Relaxed structures: BaCaRh2Ge2

In BaCaRh2Ge2, every Ba atom was replaced by Mg or Sr. Each began in the structure of BaCaRh2Ge2, and the atoms and the lattice relaxed within its symmetry.

BaCaRh2Ge2 (P4mm), relaxed in LDA (GPAW):
{"group": "P4mm", "cell": {"a": 4.125, "c": 7.892}, "sites": [["Ba", "1a", 0, 0, 0.0076], ["Ca", "1b", 0.5, 0.5, 0.3758], ["Ge", "1a", 0, 0, 0.4819], ["Ge", "1b", 0.5, 0.5, 0.8195], ["Rh", "2c", 0, 0.5, 0.6528]]}

MgCaRh2Ge2 (P4mm), relaxed in PBEsol (our DFT code):
{"group": "P4mm", "cell": {"a": 4.075, "c": 6.662}, "sites": [["Ca", "1b", 0.5, 0.5, 0.3264], ["Ge", "1a", 0, 0, 0.4605], ["Ge", "1b", 0.5, 0.5, 0.8848], ["Mg", "1a", 0, 0, 0.9753], ["Rh", "2c", 0, 0.5, 0.6717]]}

MgCaRh2Ge2 (P4mm), relaxed in LDA (GPAW):
{"group": "P4mm", "cell": {"a": 4.051, "c": 6.567}, "sites": [["Ca", "1b", 0.5, 0.5, 0.3267], ["Ge", "1a", 0, 0, 0.4581], ["Ge", "1b", 0.5, 0.5, 0.8857], ["Mg", "1a", 0, 0, 0.9765], ["Rh", "2c", 0, 0.5, 0.6717]]}
